Computed properties of MgZnCl4 (C2/m)

MgZnCl4 was derived from MgCdCl4 (C2/m; itself made from CdCl2 by substitution) by replacing Cd by Zn.

Our DFT code relaxed the cell in PBE+D3(BJ), with our DFT code's soft PAW datasets, plane waves to 420 eV, Gaussian smearing of 0.02 eV. That geometry also served for the hybrid HSE06@PBE (GPAW) and r2SCAN+D4 (our DFT code). A copy was also relaxed with the machine-learned potential MACE-MPA-0+D3(BJ).

Computing times, on virtual CPUs of a shared Intel Xeon (Granite Rapids) server
Method | k-points | One run
PBE+D3(BJ) (our DFT code) | 8×8×5 | 56 s on 1 CPU
r2SCAN+D4 (our DFT code) | 8×8×5 | 89 s on 1 CPU
HSE06@PBE (GPAW) | 4×4×3 | not given
MACE-MPA-0+D3(BJ) | n/a | under 1 s on 1 CPU
One run is the wall time to compute the 6-atom cell from scratch, at fixed geometry with those k-points, plus any analysis of its bands, orbitals and charges, which differs between methods.

The crystal is monoclinic (C2/m). Its primitive cell in POSCAR format:
MgZnCl4
1.0
1.7945 1.032 5.8686
-1.7947 1.0319 5.8686
0 -6.2106 -0.0002
Mg Cl Zn
1 4 1
Direct
0 0 0
0.8831 0.8831 0.6243
0.6177 0.6177 0.8701
0.3823 0.3823 0.1299
0.1169 0.1169 0.3757
0.5 0.5 0.5

Mg has 6 Cl at 2.50 Å; Zn has 6 Cl at 2.48 Å.

Property | Method and value
Band gap (eV) | PBE+D3(BJ) gives 4.39, HSE06@PBE gives 5.86, r2SCAN+D4 gives 5.09
Formation energy (eV/atom) | PBE+D3(BJ) gives −1.603, MACE-MPA-0+D3(BJ) gives −1.687
Volume per atom (Å³) | PBE+D3(BJ) gives 21.80, MACE-MPA-0+D3(BJ) gives 21.51
Mean static permittivity | PBE+D3(BJ) gives 7.3
Bulk modulus (GPa) | PBE+D3(BJ) gives 23, MACE-MPA-0+D3(BJ) gives 30
Harmonic-mean electron mass (m_e) | PBE+D3(BJ) gives 0.469, r2SCAN+D4 gives 0.498
Mean electronic permittivity | PBE+D3(BJ) gives 3.21

In PBE+D3(BJ) the gap is indirect; the valence edge is mainly Cl p.

At 0 K, PBE+D3(BJ) finds no imaginary vibration at the zone centre.